Relaxed structures: Zr2Ni2GaSb

In Zr2Ni2GaSb, a fraction x of the Ga atoms was replaced by Al. Every composition used one cell of 12 atoms with 2 of these sites, and the atoms and the lattice relaxed.

Zr2Ni2GaSb (I-42d), relaxed in LDA+U (VASP):
{"group": "I-42d", "cell": {"a": 5.871, "c": 11.715}, "sites": [["Ga", "4a", 0, 0, 0], ["Ni", "8d", 0.2487, 0.75, 0.125], ["Sb", "4b", 0, 0, 0.5], ["Zr", "8c", 0, 0, 0.2433]]}

Zr2Ni2GaSb (I-42d), relaxed in GAM (VASP):
{"group": "I-42d", "cell": {"a": 6.045, "c": 12.081}, "sites": [["Ga", "4a", 0, 0, 0], ["Ni", "8d", 0.2461, 0.75, 0.625], ["Sb", "4b", 0, 0, 0.5], ["Zr", "8c", 0, 0, 0.2437]]}

Zr4Ni4AlGaSb2 (I-4), relaxed in PBEsol (our DFT code):
{"group": "I-4", "cell": {"a": 5.972, "c": 11.933}, "sites": [["Al", "2c", 0, 0.5, 0.25], ["Ga", "2a", 0, 0, 0], ["Ni", "8g", 0.2477, 0.748, 0.1256], ["Sb", "2b", 0, 0, 0.5], ["Sb", "2d", 0, 0.5, 0.75], ["Zr", "4e", 0, 0, 0.2433], ["Zr", "4f", 0, 0.5, 0.0054]]}

Zr4Ni4AlGaSb2 (I-4), relaxed in r2SCAN (our DFT code):
{"group": "I-4", "cell": {"a": 6.013, "c": 12.019}, "sites": [["Al", "2c", 0, 0.5, 0.25], ["Ga", "2a", 0, 0, 0], ["Ni", "8g", 0.2474, 0.7477, 0.1257], ["Sb", "2b", 0, 0, 0.5], ["Sb", "2d", 0, 0.5, 0.75], ["Zr", "4e", 0, 0, 0.2427], ["Zr", "4f", 0, 0.5, 0.006]]}

Zr4Ni4AlGaSb2 (I-4), relaxed in LDA+U (VASP):
{"group": "I-4", "cell": {"a": 5.882, "c": 11.749}, "sites": [["Al", "2c", 0, 0.5, 0.25], ["Ga", "2a", 0, 0, 0], ["Ni", "8g", 0.2468, 0.748, 0.1255], ["Sb", "2b", 0, 0, 0.5], ["Sb", "2d", 0, 0.5, 0.75], ["Zr", "4e", 0, 0, 0.2433], ["Zr", "4f", 0, 0.5, 0.0051]]}

Zr4Ni4AlGaSb2 (I-4), relaxed in GAM (VASP):
{"group": "I-4", "cell": {"a": 6.044, "c": 12.088}, "sites": [["Al", "2c", 0, 0.5, 0.25], ["Ga", "2a", 0, 0, 0], ["Ni", "8g", 0.2471, 0.751, 0.6253], ["Sb", "2b", 0, 0, 0.5], ["Sb", "2d", 0, 0.5, 0.75], ["Zr", "4e", 0, 0, 0.2438], ["Zr", "4f", 0, 0.5, 0.0061]]}

Zr2Ni2AlSb (I-42d), relaxed in PBEsol (our DFT code):
{"group": "I-42d", "cell": {"a": 5.982, "c": 11.963}, "sites": [["Al", "4a", 0, 0, 0], ["Ni", "8d", 0.2459, 0.75, 0.125], ["Sb", "4b", 0, 0, 0.5], ["Zr", "8c", 0, 0, 0.2446]]}

Zr2Ni2AlSb (I-42d), relaxed in r2SCAN (our DFT code):
{"group": "I-42d", "cell": {"a": 6.022, "c": 12.05}, "sites": [["Al", "4a", 0, 0, 0], ["Ni", "8d", 0.2454, 0.75, 0.125], ["Sb", "4b", 0, 0, 0.5], ["Zr", "8c", 0, 0, 0.2441]]}

Zr2Ni2AlSb (I-42d), relaxed in GAM (VASP):
{"group": "I-42d", "cell": {"a": 6.043, "c": 12.094}, "sites": [["Al", "4a", 0, 0, 0], ["Ni", "8d", 0.2481, 0.75, 0.625], ["Sb", "4b", 0, 0, 0.5], ["Zr", "8c", 0, 0, 0.244]]}
